Relaxed structures: RbCrF6

In RbCrF6, every Cr atom was replaced by Mo or W. Each began in the structure of RbCrF6, and the atoms and the lattice relaxed within its symmetry.

RbCrF6 (R-3), spin-polarized, relaxed in r2SCAN (our DFT code):
{"group": "R-3", "cell": {"a": 7.459, "c": 7.441}, "sites": [["Cr", "3b", 0, 0, 0.5], ["F", "18f", 0.0591, 0.8427, 0.637], ["Rb", "3a", 0, 0, 0]]}

RbCrF6 (R-3), spin-polarized, relaxed in r2SCAN+rVV10 (our DFT code):
{"group": "R-3", "cell": {"a": 7.334, "c": 7.313}, "sites": [["Cr", "3b", 0, 0, 0.5], ["F", "18f", 0.0521, 0.8344, 0.6393], ["Rb", "3a", 0, 0, 0]]}

RbCrF6 (R-3), spin-polarized, relaxed in LDA (SIESTA):
{"group": "R-3", "cell": {"a": 7.13, "c": 7.11}, "sites": [["Cr", "3b", 0, 0, 0.5], ["F", "18f", 0.0478, 0.8278, 0.6445], ["Rb", "3a", 0, 0, 0]]}

RbMoF6 (R-3), spin-polarized, relaxed in PBEsol (our DFT code):
{"group": "R-3", "cell": {"a": 7.721, "c": 7.736}, "sites": [["F", "18f", 0.078, 0.8528, 0.6428], ["Mo", "3b", 0, 0, 0.5], ["Rb", "3a", 0, 0, 0]]}

RbMoF6 (R-3), spin-polarized, relaxed in r2SCAN+rVV10 (our DFT code):
{"group": "R-3", "cell": {"a": 7.514, "c": 7.435}, "sites": [["F", "18f", 0.0542, 0.8258, 0.6441], ["Mo", "3b", 0, 0, 0.5], ["Rb", "3a", 0, 0, 0]]}

RbMoF6 (R-3), spin-polarized, relaxed in HSE03 (our DFT code):
{"group": "R-3", "cell": {"a": 7.872, "c": 7.935}, "sites": [["F", "18f", 0.1038, 0.8772, 0.6342], ["Mo", "3b", 0, 0, 0.5], ["Rb", "3a", 0, 0, 0]]}

RbMoF6 (R-3), spin-polarized, relaxed in HSE06 (our DFT code):
{"group": "R-3", "cell": {"a": 7.867, "c": 7.933}, "sites": [["F", "18f", 0.1001, 0.8737, 0.6342], ["Mo", "3b", 0, 0, 0.5], ["Rb", "3a", 0, 0, 0]]}

RbWF6 (R-3), relaxed in PBEsol (our DFT code):
{"group": "R-3", "cell": {"a": 7.722, "c": 7.773}, "sites": [["F", "18f", 0.0741, 0.8487, 0.6436], ["Rb", "3a", 0, 0, 0], ["W", "3b", 0, 0, 0.5]]}

RbWF6 (R-3), relaxed in r2SCAN+rVV10 (our DFT code):
{"group": "R-3", "cell": {"a": 7.476, "c": 7.5}, "sites": [["F", "18f", 0.0516, 0.8256, 0.6489], ["Rb", "3a", 0, 0, 0], ["W", "3b", 0, 0, 0.5]]}

RbWF6 (R-3), relaxed in HSE06 (our DFT code):
{"group": "R-3", "cell": {"a": 7.865, "c": 7.93}, "sites": [["F", "18f", 0.087, 0.8595, 0.634], ["Rb", "3a", 0, 0, 0], ["W", "3b", 0, 0, 0.5]]}

RbWF6 (R-3), relaxed in LDA (SIESTA):
{"group": "R-3", "cell": {"a": 7.292, "c": 7.316}, "sites": [["F", "18f", 0.0495, 0.8202, 0.6534], ["Rb", "3a", 0, 0, 0], ["W", "3b", 0, 0, 0.5]]}

RbWF6 (R-3), held on the lattice of RbCrF6, relaxed in r2SCAN (our DFT code):
{"group": "R-3", "cell": {"a": 7.459, "c": 7.441}, "sites": [["F", "18f", 0.0516, 0.8251, 0.6497], ["Rb", "3a", 0, 0, 0], ["W", "3b", 0, 0, 0.5]]}

RbWF6 (R-3), held on the lattice of RbCrF6, relaxed in PBEsol (our DFT code):
{"group": "R-3", "cell": {"a": 7.571, "c": 7.488}, "sites": [["F", "18f", 0.0596, 0.8339, 0.6491], ["Rb", "3a", 0, 0, 0], ["W", "3b", 0, 0, 0.5]]}

RbWF6 (R-3), held on the lattice of RbCrF6, relaxed in r2SCAN+rVV10 (our DFT code):
{"group": "R-3", "cell": {"a": 7.337, "c": 7.313}, "sites": [["F", "18f", 0.0479, 0.8195, 0.6527], ["Rb", "3a", 0, 0, 0], ["W", "3b", 0, 0, 0.5]]}

RbWF6 (R-3), held on the lattice of RbCrF6, relaxed in HSE06 (our DFT code):
{"group": "R-3", "cell": {"a": 7.712, "c": 7.659}, "sites": [["F", "18f", 0.0687, 0.8409, 0.6389], ["Rb", "3a", 0, 0, 0], ["W", "3b", 0, 0, 0.5]]}
